Relaxed structures: Ag4CuAl5

Shear strain was applied to Ag4CuAl5 between [11-20] and [0001]. The strain is the decrease of the right angle between them, in hundredths of a radian. Indices refer to the conventional cell of the ordered crystal (P-6m2). Only the atoms relaxed in the strained cells.

Ag4CuAl5 (P-6m2), +1.12% shear strain between [11-20] and [0001], relaxed in PBEsol (VASP):
{"group": "C2", "cell": {"a": 2.898, "b": 5.019, "c": 21.509, "beta": 90.64}, "sites": [["Ag", "4c", 0.0002, 0.6668, 0.3976], ["Ag", "4c", 0.001, 0.6668, 0.1923], ["Al", "2b", 0, 0.9999, 0.5], ["Al", "4c", 0.0007, 0.9999, 0.295], ["Al", "4c", 0.0025, 0.9999, 0.0895], ["Cu", "2a", 0, 0.6666, 0]]}

Ag4CuAl5 (P-6m2), +2.25% shear strain between [11-20] and [0001], relaxed in PBEsol (VASP):
{"group": "C2", "cell": {"a": 2.898, "b": 5.019, "c": 21.51, "beta": 91.29}, "sites": [["Ag", "4c", 0.0006, 0.6672, 0.3976], ["Ag", "4c", 0.0022, 0.6671, 0.1923], ["Al", "2b", 0, 0.9998, 0.5], ["Al", "4c", 0.0016, 0.9997, 0.295], ["Al", "4c", 0.0051, 0.9996, 0.0895], ["Cu", "2a", 0, 0.6664, 0]]}

Ag4CuAl5 (P-6m2), +3.38% shear strain between [11-20] and [0001], relaxed in PBEsol (VASP):
{"group": "C2", "cell": {"a": 2.898, "b": 5.019, "c": 21.512, "beta": 91.94}, "sites": [["Ag", "4c", 0.0007, 0.6677, 0.3976], ["Ag", "4c", 0.0031, 0.6676, 0.1923], ["Al", "2b", 0, 0.9995, 0.5], ["Al", "4c", 0.0023, 0.9995, 0.295], ["Al", "4c", 0.0077, 0.999, 0.0895], ["Cu", "2a", 0, 0.6662, 0]]}
